Relaxed structures: MgZn5O6

Biaxial strain was applied to MgZn5O6 in the (001) plane. Positive strain is tensile. Indices refer to the conventional cell of the ordered crystal (Cm). On the hexagonal axes of the simpler crystal in which Mg and Zn aren't told apart, (001) is of the type {0001}. The atoms and the rest of the lattice relaxed, so that the only stress is the imposed one.

MgZn5O6 (Cm), +0.8% biaxial strain in the (001) plane, relaxed in PBE (VASP):
{"group": "Cm", "cell": {"a": 17.198, "b": 3.32, "c": 5.24, "beta": 90.0}, "sites": [["Mg", "2a", 0.3897, 0.5, 0.5019], ["O", "2a", 0.0554, 0.5, 0.1184], ["O", "2a", 0.1109, 0, 0.6185], ["O", "2a", 0.2224, 0, 0.1182], ["O", "2a", 0.2789, 0.5, 0.6161], ["O", "2a", 0.3891, 0.5, 0.12], ["O", "2a", 0.4433, 0, 0.6146], ["Zn", "2a", 0.055, 0.5, 0.5039], ["Zn", "2a", 0.1111, 0, 0.0035], ["Zn", "2a", 0.2223, 0, 0.5039], ["Zn", "2a", 0.2778, 0.5, 0.0006], ["Zn", "2a", 0.4443, 0, 0.9986]]}

MgZn5O6 (Cm), +1.6% biaxial strain in the (001) plane, relaxed in PBE (VASP):
{"group": "Cm", "cell": {"a": 17.335, "b": 3.347, "c": 5.199, "beta": 90.0}, "sites": [["Mg", "2a", 0.1103, 0, 0.4961], ["O", "2a", 0.0567, 0.5, 0.3871], ["O", "2a", 0.1109, 0, 0.882], ["O", "2a", 0.2212, 0, 0.3857], ["O", "2a", 0.2776, 0.5, 0.8837], ["O", "2a", 0.3891, 0.5, 0.3836], ["O", "2a", 0.4445, 0, 0.8837], ["Zn", "2a", 0.0557, 0.5, 0.9992], ["Zn", "2a", 0.2223, 0, 0.9973], ["Zn", "2a", 0.2778, 0.5, 0.4942], ["Zn", "2a", 0.3889, 0.5, 0.9948], ["Zn", "2a", 0.445, 0, 0.4943]]}

MgZn5O6 (Cm), +2.4% biaxial strain in the (001) plane, relaxed in PBE (VASP):
{"group": "Cm", "cell": {"a": 17.471, "b": 3.373, "c": 5.156, "beta": 90.0}, "sites": [["Mg", "2a", 0.1103, 0, 0.5059], ["O", "2a", 0.0566, 0.5, 0.6111], ["O", "2a", 0.1109, 0, 0.116], ["O", "2a", 0.2212, 0, 0.6123], ["O", "2a", 0.2776, 0.5, 0.1143], ["O", "2a", 0.3891, 0.5, 0.6144], ["O", "2a", 0.4445, 0, 0.1143], ["Zn", "2a", 0.0556, 0.5, 0.0029], ["Zn", "2a", 0.2223, 0, 0.0047], ["Zn", "2a", 0.2778, 0.5, 0.5077], ["Zn", "2a", 0.3889, 0.5, 0.007], ["Zn", "2a", 0.4451, 0, 0.5076]]}

MgZn5O6 (Cm), +2.4% biaxial strain in the (001) plane, other dimensions held, relaxed in PBE (VASP):
{"group": "Cm", "cell": {"a": 17.471, "b": 3.373, "c": 5.281, "beta": 90.0}, "sites": [["Mg", "2a", 0.1103, 0, 0.5026], ["O", "2a", 0.0566, 0.5, 0.6141], ["O", "2a", 0.1109, 0, 0.1188], ["O", "2a", 0.2212, 0, 0.6157], ["O", "2a", 0.2776, 0.5, 0.1177], ["O", "2a", 0.3892, 0.5, 0.6179], ["O", "2a", 0.4445, 0, 0.1177], ["Zn", "2a", 0.0556, 0.5, 0.9992], ["Zn", "2a", 0.2223, 0, 0.0014], ["Zn", "2a", 0.2778, 0.5, 0.5046], ["Zn", "2a", 0.3889, 0.5, 0.004], ["Zn", "2a", 0.445, 0, 0.5044]]}
